Relaxed structures: LiScF4

Hydrostatic pressure was applied to LiScF4. The atoms and the lattice relaxed at each pressure.

LiScF4 (R-3m), unstable to distortion according to a learned potential, relaxed in BLYP (VASP):
{"group": "R-3m", "cell": {"a": 3.751, "c": 17.339}, "sites": [["F", "6c", 0, 0, 0.116], ["F", "6c", 0, 0, 0.3635], ["Li", "3b", 0, 0, 0.5], ["Sc", "3a", 0, 0, 0]]}

LiScF4 (R-3m), unstable to distortion according to a learned potential, relaxed in LDA (SIESTA):
{"group": "R-3m", "cell": {"a": 3.614, "c": 16.584}, "sites": [["F", "6c", 0, 0, 0.1183], ["F", "6c", 0, 0, 0.3648], ["Li", "3b", 0, 0, 0.5], ["Sc", "3a", 0, 0, 0]]}

LiScF4 (R-3m), at 1.5 GPa, relaxed in PBE (ABINIT):
{"group": "R-3m", "cell": {"a": 3.701, "c": 17.018}, "sites": [["F", "6c", 0, 0, 0.1168], ["F", "6c", 0, 0, 0.3641], ["Li", "3b", 0, 0, 0.5], ["Sc", "3a", 0, 0, 0]]}

LiScF4 (R-3m), at 1.5 GPa, relaxed in BLYP (VASP):
{"group": "R-3m", "cell": {"a": 3.733, "c": 17.086}, "sites": [["F", "6c", 0, 0, 0.1173], ["F", "6c", 0, 0, 0.3644], ["Li", "3b", 0, 0, 0.5], ["Sc", "3a", 0, 0, 0]]}

LiScF4 (R-3m), at 1.5 GPa, relaxed in LDA (SIESTA):
{"group": "R-3m", "cell": {"a": 3.603, "c": 16.358}, "sites": [["F", "6c", 0, 0, 0.1196], ["F", "6c", 0, 0, 0.3655], ["Li", "3b", 0, 0, 0.5], ["Sc", "3a", 0, 0, 0]]}

LiScF4 (R-3m), at 3 GPa, relaxed in PBE (ABINIT):
{"group": "R-3m", "cell": {"a": 3.685, "c": 16.801}, "sites": [["F", "6c", 0, 0, 0.118], ["F", "6c", 0, 0, 0.3648], ["Li", "3b", 0, 0, 0.5], ["Sc", "3a", 0, 0, 0]]}

LiScF4 (R-3m), at 3 GPa, relaxed in BLYP (VASP):
{"group": "R-3m", "cell": {"a": 3.717, "c": 16.867}, "sites": [["F", "6c", 0, 0, 0.1185], ["F", "6c", 0, 0, 0.3651], ["Li", "3b", 0, 0, 0.5], ["Sc", "3a", 0, 0, 0]]}

LiScF4 (R-3m), at 3 GPa, relaxed in LDA (SIESTA):
{"group": "R-3m", "cell": {"a": 3.59, "c": 16.227}, "sites": [["F", "6c", 0, 0, 0.1203], ["F", "6c", 0, 0, 0.366], ["Li", "3b", 0, 0, 0.5], ["Sc", "3a", 0, 0, 0]]}

LiScF4 (R-3m), at 6 GPa, relaxed in PBE (ABINIT):
{"group": "R-3m", "cell": {"a": 3.658, "c": 16.438}, "sites": [["F", "6c", 0, 0, 0.1199], ["F", "6c", 0, 0, 0.366], ["Li", "3b", 0, 0, 0.5], ["Sc", "3a", 0, 0, 0]]}

LiScF4 (R-3m), at 6 GPa, relaxed in BLYP (VASP):
{"group": "R-3m", "cell": {"a": 3.689, "c": 16.493}, "sites": [["F", "6c", 0, 0, 0.1205], ["F", "6c", 0, 0, 0.3664], ["Li", "3b", 0, 0, 0.5], ["Sc", "3a", 0, 0, 0]]}

LiScF4 (R-3m), at 6 GPa, relaxed in LDA (SIESTA):
{"group": "R-3m", "cell": {"a": 3.571, "c": 15.88}, "sites": [["F", "6c", 0, 0, 0.1223], ["F", "6c", 0, 0, 0.367], ["Li", "3b", 0, 0, 0.5], ["Sc", "3a", 0, 0, 0]]}
